Crystal record: La2Au6Si (P-3m1)

La2Au6Si was modelled from La2Au6Al (P-3m1) by replacing Al by Si.

The DFT code relaxed the cell in r2SCAN, with the DFT code's soft PAW datasets, plane waves to 500 eV, Gaussian smearing of 0.1 eV. A copy was also relaxed with the hybrid HSE06 and PBEsol.

Computing times, on virtual CPUs of a shared AMD EPYC server
Method | k-points | One run
r2SCAN | 6×6×5 | 41 s on 1 CPU
PBEsol | 6×6×5 | 29 s on 1 CPU
r2SCAN+rVV10+SOC | 6×6×5 | 43 s on 2 CPUs
HISS | 6×6×5 | 55 s on 6 CPUs
HSE06 | 6×6×5 | 49 s on 6 CPUs
One run is the wall time to compute the 9-atom cell from scratch, at fixed geometry with those k-points, plus any analysis of its bands, orbitals and charges, which differs between methods.

r2SCAN: This metal's shear constants change too much with the k-mesh or smearing to give. HSE06 tends to make a metal's bands too wide and its moments too large, so a GGA is often nearer to measurement. The density of states is a broadened average over interpolated bands, and can be 20% or more from the value at the Fermi level itself.

Property | r2SCAN | HSE06 | PBEsol
Formation energy (eV/atom) | −0.652 | −0.596 | −0.609
Volume per atom (Å³) | 21.35 | 21.39 | 20.52
Bulk modulus (GPa) | 100 | n/a | 112
Density of states at E_F (states/eV per atom) | 0.46 | 0.39 | 0.52
Shear modulus (GPa) | n/a | n/a | 21
Debye temperature from elasticity (K) | n/a | n/a | 153

It has no band gap in r2SCAN. It has none in HISS or HSE06 either.

At 0 K, PBEsol finds no imaginary vibration at the zone centre.

The crystal is trigonal (P-3m1). Its primitive cell in JSON:
{"lattice_angstrom": [[0.0, 3.1679, -5.487], [0.0, 3.1679, 5.487], [5.5275, 0.0, 0.0]], "species": ["Si", "La", "La", "Au", "Au", "Au", "Au", "Au", "Au"], "fractional": [[0.0, 0.0, 0.0], [0.3333, 0.6667, 0.1782], [0.6667, 0.3333, 0.8218], [0.1785, 0.8215, 0.6959], [0.8215, 0.1785, 0.3041], [0.1785, 0.3569, 0.6959], [0.8215, 0.6431, 0.3041], [0.6431, 0.8215, 0.6959], [0.3569, 0.1785, 0.3041]]}